Crystal record: Ca3HoMn4O12 (Pm)

The starting structure is Materials Project mp-1227754.

Method
VASP relaxed the atoms and the lattice in PBE+U, with PBE PAW potentials (O, Ca_pv, Mn_pv, Ho_3), a 520 eV cutoff, Gaussian smearing of 0.05 eV, U = 3.9 eV on Mn d and 4×3×4 k-points along the computed cell's own vectors. r2SCAN was run once at that geometry, with no U, from the same starting spins. The spins are collinear and spin–orbit coupling is left out, so no moment has an orbital part. An atom's moment is the part within a sphere round it, so the atoms' moments needn't add up to the cell's. In a test, such moments on V to Ni lay typically 0.2 to 0.4 μB from measured ordered moments. In a test, a search of spin orders like the one below ended with antiparallel spins for three in four known antiferromagnets, and with parallel ones for seven in eight ferromagnets.

Computing times, on virtual CPUs of a shared Intel Xeon server
Method | k-points | Work | Runs | Total CPU time
PBE+U (VASP) | 4×3×4 | 1 cell of 20 atoms, relaxed | 5 | 1.8 h
r2SCAN (VASP) | 4×3×4 | 1 cell of 20 atoms, fixed geometry | 1 | 40 min
A total includes any relaxation, mostly from another method's geometry, and further runs for band edges, spin states, other properties or references, whose cells and meshes can differ.

The 4f electrons of Ho are frozen in the core, as in Ho³⁺, so no computed moment includes theirs. By Hund's rules the free ion has 10 μB, from spin and orbit together, and a crystal's field can lower that. In a metal, r2SCAN tends to overstate moments. The PBE+U formation energy is against the pure elements, each relaxed by the same method but with no U on Mn. It includes the fitted corrections of Wang et al. (2021) that the Materials Project uses: −0.687 eV for each O and −1.668 eV for each Mn. In a test on known compounds, such values lay typically 0.05 eV per atom from measured enthalpies, and over 0.18 in one case of ten. It doesn't show whether the crystal is stable against other compounds.

Structure
The crystal is monoclinic, Pm (No. 6), with a = 5.327 Å, b = 7.563 Å, c = 5.461 Å, β = 90.3°. These and the sites are of the conventional cell, and the computed one has 20 atoms.

Element | Site | Position | Spin moment in PBE+U, without the 4f electrons of Ho (μB) | Spin moment in r2SCAN, without the 4f electrons of Ho (μB)
O | 1b | 0.5828, 1/2, 0.9739 | −0.08 | 0.00
O | 1b | 0.9048, 1/2, 0.4779 | −0.07 | −0.01
O | 1a | 0.4153, 0, 0.0226 | −0.06 | 0.02
O | 1a | 0.0809, 0, 0.5258 | −0.06 | 0.02
O | 2c | 0.2139, 0.3018, 0.7844 | −0.08 | 0.00
O | 2c | 0.2988, 0.2991, 0.2975 | −0.07 | 0.00
O | 2c | 0.7975, 0.2073, 0.2051 | −0.07 | 0.01
O | 2c | 0.7006, 0.2145, 0.7029 | −0.08 | 0.00
Ca | 1b | 0.0111, 1/2, 0.0506 | 0.01 | 0.01
Ca | 1a | 0.5098, 0, 0.4523 | 0.01 | 0.01
Ca | 1a | 0.9873, 0, 0.9502 | 0.01 | 0.01
Mn | 2c | 0.9981, 0.2489, 0.4994 | 3.40 | 3.15
Mn | 2c | 0.5014, 0.2487, 0.0036 | 3.41 | 3.16
Ho | 1b | 0.4871, 1/2, 0.5611 | 0.03 | 0.03

Results
Net spin moment of the 20-atom cell, without the 4f electrons of Ho: PBE+U gives 13.00 μB, r2SCAN gives 13.00 μB
Formation energy: PBE+U gives −2.664 eV/atom
Volume: PBE+U gives 11.00 Å³ per atom

In PBE+U the state given has parallel spins, and no gap or one of under 0.1 eV. Its spins started with sizes of 5 μB on Mn. The crystal was first relaxed from a start with parallel spins, and two other patterns of signs were then tried at that geometry. The first state is the one given. The nearest other had antiparallel spins that cancel, and lay 31 meV per atom of Mn above it. An order that wasn't tried may lie lower. The relaxation kept the symmetry of the atoms and their starting spins. Any distortions of under 0.02 Å were then averaged out.